Relaxed structures: Bi2Sb2Se3Te3

One point defect at a time was put into Bi2Sb2Se3Te3: Bi-on-Sb antisite; Bi-on-Te antisite (3-fold site); Te-on-Bi antisite. The perfect cell has 30 atoms. Its lattice was held, and the atoms relaxed.

Bi2Sb2Se3Te3 (P-1), relaxed in PBE+D3(BJ) (VASP):
{"group": "P-1", "cell": {"a": 4.215, "b": 7.304, "c": 9.988, "alpha": 96.89, "beta": 102.18, "gamma": 90.0}, "sites": [["Bi", "2i", 0.1036, 0.714, 0.2066], ["Sb", "2i", 0.4038, 0.815, 0.8077], ["Se", "1a", 0, 0, 0], ["Se", "2i", 0.3175, 0.0918, 0.636], ["Te", "1e", 0.5, 0.5, 0], ["Te", "2i", 0.1847, 0.3801, 0.3718]]}

A neutral Bi-on-Sb antisite in Bi2Sb2Se3Te3 (P-1), 30-atom cell, relaxed in PBE+D3(BJ) (VASP):
30
Lattice="0.8435 4.2152 -7.2547 -9.7629 -2.1076 0.0714 -0.8435 8.4305 7.2547" pbc="T T T"
Bi -1.418 4.218 -5.165
Te -5.582 2.055 -4.427
Te 0.42 2.112 -3.624
Te 0.398 6.323 -3.6
Te -3.325 4.208 -2.736
Te -3.318 8.445 -2.73
Bi -7.479 2.096 -2.024
Bi -7.5 6.328 -2.01
Sb -1.729 2.109 -1.329
Sb -1.772 6.334 -1.319
Sb -1.721 10.528 -1.331
Se -6.083 -0.007 -0.693
Se -6.126 4.212 -0.619
Se -6.133 8.433 -0.615
Se -0.025 4.235 -0.014
Se -9.762 6.315 0.073
Se -3.635 2.108 0.692
Se -3.645 6.327 0.706
Se -3.628 10.539 0.693
Bi -8.049 0.004 1.405
Sb -8.042 4.222 1.399
Sb -8.047 8.422 1.4
Bi -2.252 4.213 2.091
Bi -2.242 8.433 2.09
Te -6.431 2.169 2.838
Te -6.458 6.328 2.793
Te -10.183 4.209 3.696
Te -4.133 8.41 4.518
Bi -8.341 6.323 5.225
Se -0.859 8.418 7.244

A neutral Bi-on-Te antisite (3-fold site) in Bi2Sb2Se3Te3 (P-1), 30-atom cell, relaxed in PBE+D3(BJ) (VASP):
30
Lattice="0.8435 4.2152 -7.2547 -9.7629 -2.1076 0.0714 -0.8435 8.4305 7.2547" pbc="T T T"
Bi -1.426 4.227 -5.174
Bi -5.417 2.114 -4.422
Te -9.338 0.018 -3.566
Te 0.394 6.317 -3.624
Te -3.325 4.211 -2.748
Te -3.327 8.438 -2.714
Bi -7.431 2.116 -2.05
Bi -7.517 6.311 -2.034
Sb -1.698 2.112 -1.331
Sb -1.665 6.328 -1.285
Sb -1.749 10.506 -1.335
Se -6.143 8.415 -0.651
Se -6.138 -0.001 -0.624
Se -6.134 4.226 -0.611
Se 0 0.01 -0.008
Se -0.113 4.253 0.006
Se -0.057 8.385 -0.026
Se -3.648 2.105 0.674
Se -3.638 6.35 0.698
Se -3.671 10.535 0.714
Sb -7.974 -0.029 1.424
Sb -8.05 4.208 1.396
Sb -7.956 8.457 1.419
Bi -2.266 4.21 2.067
Bi -2.283 8.433 2.108
Te -6.454 2.123 2.798
Te -6.46 6.299 2.794
Te -0.453 6.321 3.64
Te -4.174 8.422 4.535
Bi -8.386 6.33 5.231

A neutral Te-on-Bi antisite in Bi2Sb2Se3Te3 (P-1), 30-atom cell, relaxed in PBE+D3(BJ) (VASP):
30
Lattice="0.8435 4.2152 -7.2547 -9.7629 -2.1076 0.0714 -0.8435 8.4305 7.2547" pbc="T T T"
Te -1.453 4.229 -5.182
Te -5.617 2.112 -4.46
Te 0.382 2.169 -3.663
Te 0.359 6.281 -3.644
Te -3.307 8.438 -2.709
Te -3.407 4.169 -2.566
Bi -7.49 2.105 -2.017
Bi -7.504 6.297 -2.025
Sb -1.684 2.111 -1.34
Sb -1.764 6.299 -1.302
Sb -1.667 10.56 -1.348
Se -6.15 0.002 -0.619
Se -6.053 4.198 -0.644
Se -6.146 8.437 -0.648
Se -0.007 4.207 0.002
Se -9.756 6.324 0.06
Se -3.592 1.993 0.736
Se -3.653 6.345 0.721
Se -3.575 10.658 0.727
Sb -8.069 -0.006 1.399
Sb -8.009 4.226 1.388
Sb -8.034 8.417 1.383
Bi -2.26 4.208 2.107
Bi -2.243 8.446 2.094
Te -6.461 2.103 2.801
Te -6.449 6.33 2.765
Te -0.421 6.311 3.592
Te -4.129 8.43 4.515
Bi -8.39 6.347 5.245
Se -10.552 6.323 7.26
